Relaxed structures: Ta4MoWCo2

Biaxial strain was applied to Ta4MoWCo2 in the (110) plane. Positive strain is tensile. Indices refer to the conventional cell of the ordered crystal (P4/mmm). On the cubic axes of the simpler crystal in which W and Mo aren't told apart, (110) is of the type {100}. The atoms and the rest of the lattice relaxed, so that the only stress is the imposed one.

Ta4MoWCo2 (P4/mmm), spin-polarized, relaxed in PBE (VASP):
{"group": "P4/mmm", "cell": {"a": 4.471, "c": 6.326}, "sites": [["Co", "1a", 0, 0, 0], ["Co", "1d", 0.5, 0.5, 0.5], ["Mo", "1b", 0, 0, 0.5], ["Ta", "4i", 0, 0.5, 0.2507], ["W", "1c", 0.5, 0.5, 0]]}

Ta4MoWCo2 (P4/mmm), +0.75% biaxial strain in the (110) plane, spin-polarized, relaxed in PBE (VASP):
{"group": "Cmmm", "cell": {"a": 6.282, "b": 6.371, "c": 6.373}, "sites": [["Co", "2a", 0, 0, 0], ["Co", "2c", 0, 0.5, 0.5], ["Mo", "2d", 0, 0, 0.5], ["Ta", "8m", 0.25, 0.25, 0.2507], ["W", "2b", 0, 0.5, 0]]}

Ta4MoWCo2 (P4/mmm), +1.5% biaxial strain in the (110) plane, spin-polarized, relaxed in PBE (VASP):
{"group": "Cmmm", "cell": {"a": 6.243, "b": 6.418, "c": 6.421}, "sites": [["Co", "2a", 0, 0, 0], ["Co", "2c", 0, 0.5, 0.5], ["Mo", "2d", 0, 0, 0.5], ["Ta", "8m", 0.25, 0.25, 0.2507], ["W", "2b", 0, 0.5, 0]]}

Ta4MoWCo2 (P4/mmm), +2.25% biaxial strain in the (110) plane, spin-polarized, relaxed in PBE (VASP):
{"group": "Cmmm", "cell": {"a": 6.205, "b": 6.466, "c": 6.468}, "sites": [["Co", "2a", 0, 0, 0], ["Co", "2c", 0, 0.5, 0.5], ["Mo", "2d", 0, 0, 0.5], ["Ta", "8m", 0.25, 0.25, 0.2507], ["W", "2b", 0, 0.5, 0]]}

Ta4MoWCo2 (P4/mmm), +2.25% biaxial strain in the (110) plane, other dimensions held, spin-polarized, relaxed in PBE (VASP):
{"group": "Cmmm", "cell": {"a": 6.324, "b": 6.466, "c": 6.468}, "sites": [["Co", "2a", 0, 0, 0], ["Co", "2c", 0, 0.5, 0.5], ["Mo", "2d", 0, 0, 0.5], ["Ta", "8m", 0.25, 0.25, 0.2506], ["W", "2b", 0, 0.5, 0]]}
